Monoclinic Al6N2P3Sb from first principles

Al6N2P3Sb was derived from In6N2P3Sb (Pm; itself made from InP by substitution) by replacing In by Al.

Method
The geometry is from r2SCAN (VASP, 520 eV cutoff) under symmetry constraints. Values from PBEsol (VASP) and the machine-learned potential MACE-MPA-0 follow a separate relaxation.

Computing times, on virtual CPUs of a shared Intel Xeon server
Method | k-points | One run
r2SCAN (VASP) | 7×9×3 | not given
PBEsol (VASP) | 7×9×3 | not given
SCAN (GPAW) | 7×9×3 | 9.7 min on 6 CPUs
OFR2 (VASP) | 7×9×3 | not given
HSE06 (VASP) | 8×10×4 | not given
MACE-MPA-0 | n/a | under 1 s on 1 CPU
One run is the wall time to compute the 12-atom cell from scratch, at fixed geometry with those k-points, plus any analysis of its bands, orbitals and charges, which differs between methods. HSE06 (VASP) takes its exact exchange from every second k-point along each axis.

The formation energy's elemental references include orthorhombic P. Optical values are for the mean permittivity over polarisations, from direct transitions, broadened by 0.1 eV or more, and lack excitons, local fields and phonons. They have a k-mesh of their own (10×12×4), which can leave them a few per cent off. Free electrons have Gaussian fillings of 0.2 eV here, and an assumed damping of 0.1 eV. In tests on transparent crystals, the index at 589 nm was typically 11% too high in PBEsol and 6% too high in r2SCAN. In tests on known metals, the reflectance of orange or red light was typically 5 points off, but up to 30 in coloured ones such as copper and gold. In tests on known crystals, the index and extinction at 193 nm were typically 0.1 off, and at times 0.6.

Structure
The crystal is monoclinic (Pm). Its primitive cell in POSCAR format:
Al6N2P3Sb
1.0
-0.0236 5.1328 0
0 0 3.6204
11.2693 0.0123 0
N P Al Sb
2 3 6 1
Direct
0.2504 0.5 0.0297
0.2576 0.5 0.32
0.7525 0 0.4722
0.7519 0 0.1708
0.2648 0.5 0.6588
0.0746 0 0.027
0.0657 0 0.3228
0.4722 0.5 0.4622
0.9884 0 0.6443
0.4002 0.5 0.8727
0.4631 0.5 0.1734
0.7586 0 0.8462

Stability
At 0 K, MACE-MPA-0 finds no imaginary vibration in a supercell of 48 atoms.

Properties
Property | Method and value
Formation energy (eV/atom) | r2SCAN gives −0.663, PBEsol gives −0.547, MACE-MPA-0 gives −0.593
Volume per atom (Å³) | r2SCAN gives 17.45, PBEsol gives 17.35, MACE-MPA-0 gives 17.66
Reflectance at 589 nm (%) | r2SCAN gives 24.8, PBEsol gives 31.0
Refractive index at 589 nm | r2SCAN gives 2.95, PBEsol gives 3.41
Extinction coefficient at 193 nm | r2SCAN gives 2.33, PBEsol gives 2.53

It has no band gap in r2SCAN. It has none in HSE06 either.